Relaxed structures: MgBi2O6

In MgBi2O6, every Mg atom was replaced by Cu, Zn or Hg. Each began in the structure of MgBi2O6, and the atoms and the lattice relaxed within its symmetry.

MgBi2O6 (P42/mnm), relaxed in PBE (VASP):
{"group": "P4_2/mnm", "cell": {"a": 4.919, "c": 9.901}, "sites": [["Bi", "4e", 0, 0, 0.3328], ["Mg", "2a", 0, 0, 0], ["O", "4f", 0.1969, 0.8031, 0.5], ["O", "8j", 0.1914, 0.8086, 0.1646]]}

CuBi2O6 (P42/mnm), relaxed in PBE (VASP):
{"group": "P4_2/mnm", "cell": {"a": 4.896, "c": 9.985}, "sites": [["Bi", "4e", 0, 0, 0.3333], ["Cu", "2a", 0, 0, 0], ["O", "4f", 0.2054, 0.7946, 0.5], ["O", "8j", 0.1884, 0.8116, 0.1603]]}

ZnBi2O6 (P42/mnm), relaxed in r2SCAN (VASP):
{"group": "P4_2/mnm", "cell": {"a": 4.86, "c": 9.811}, "sites": [["Bi", "4e", 0, 0, 0.3329], ["O", "4f", 0.1974, 0.8026, 0.5], ["O", "8j", 0.1924, 0.8076, 0.1653], ["Zn", "2a", 0, 0, 0]]}

HgBi2O6 (P42/mnm), relaxed in r2SCAN (VASP):
{"group": "P4_2/mnm", "cell": {"a": 4.998, "c": 10.355}, "sites": [["Bi", "4e", 0, 0, 0.3325], ["Hg", "2a", 0, 0, 0], ["O", "4f", 0.1838, 0.8162, 0.5], ["O", "8j", 0.2014, 0.7986, 0.1779]]}
